Relaxed structures: Ge3N4

One point defect at a time was put into Ge3N4: N vacancy; Ge vacancy (4-fold site); Li interstitial. The perfect cell has 28 atoms. Its lattice was held, and the atoms relaxed.

A neutral N vacancy in Ge3N4 (Fd-3m), 28-atom cell, relaxed in PBEsol (Quantum ESPRESSO):
27
Lattice="4.1165 2.9108 -2.9108 -4.1165 2.9108 -2.9108 0 5.8216 5.8216" pbc="T T T"
Ge -0.005 2.907 -2.908
N -1.113 4.438 -2.931
N -3.147 2.907 -1.551
Ge 3.077 2.887 -1.465
Ge -1.018 5.837 -1.455
N 1.094 2.878 -1.37
N 0.977 5.82 -1.383
N -0.964 1.363 -0.007
Ge -2.048 2.924 -0.002
N 3.028 4.263 -0.02
Ge 1.04 4.381 0
N -0.955 4.453 -0.018
Ge 4.113 5.831 0.014
N -0.933 7.176 -0.032
Ge 1.032 7.27 -0.011
Ge 1.003 10.168 0.033
Ge 0.999 1.486 0.073
N 0.981 5.823 1.321
N 1.093 2.914 1.369
Ge -1 5.838 1.43
N 1.096 8.737 1.365
N -3 5.848 1.538
Ge 3.05 8.721 1.48
N -1.069 4.483 2.904
N -1.09 7.187 2.906
N 3.181 7.378 2.879
Ge 1.967 5.802 3.02

A neutral Ge vacancy (4-fold site) in Ge3N4 (Fd-3m), 28-atom cell, relaxed in PBEsol (Quantum ESPRESSO):
{"group": "P-4m2", "cell": {"a": 5.822, "c": 8.233}, "sites": [["Ge", "1b", 0.5, 0.5, 0], ["Ge", "2g", 0, 0.5, 0.2542], ["Ge", "4j", 0, 0.2568, 0.8784], ["Ge", "4k", 0.2647, 0.5, 0.6311], ["N", "4j", 0, 0.2305, 0.1228], ["N", "4j", 0, 0.3118, 0.6452], ["N", "4k", 0.2398, 0.5, 0.8746], ["N", "4k", 0.2658, 0.5, 0.3837]]}

A neutral Li interstitial in Ge3N4 (Fd-3m), 28-atom cell, relaxed in PBEsol (Quantum ESPRESSO):
29
Lattice="4.1165 2.9108 -2.9108 -4.1165 2.9108 -2.9108 0 5.8216 5.8216" pbc="T T T"
Ge -3.082 4.363 -2.907
N -1.096 4.44 -2.917
Ge 2.055 5.828 -2.894
N -3.144 2.924 -1.537
Ge 3.086 2.911 -1.456
N -3.07 5.807 -1.49
N 1.088 2.893 -1.37
Ge -1.037 5.769 -1.439
N 1.058 8.716 -1.391
N 0.956 5.813 -1.348
N -0.956 1.38 0.008
N 2.934 4.166 0.017
Ge 0.983 4.329 0.004
N -0.97 4.458 0.017
Ge 3.93 5.644 -0.011
N -0.972 7.232 -0.003
Ge 1.018 7.285 -0.008
N 3.032 7.34 0.008
Li -2.878 7.129 0.148
N 0.99 5.826 1.381
N 1.111 8.735 1.354
Ge -1.003 5.803 1.474
N -3.102 8.745 1.492
Ge 2.176 6.047 2.873
N -1.083 7.18 2.898
Ge -3.039 7.3 2.923
N 3.241 7.477 2.894
Ge 0.007 8.723 2.897
Ge -1 5.871 4.35
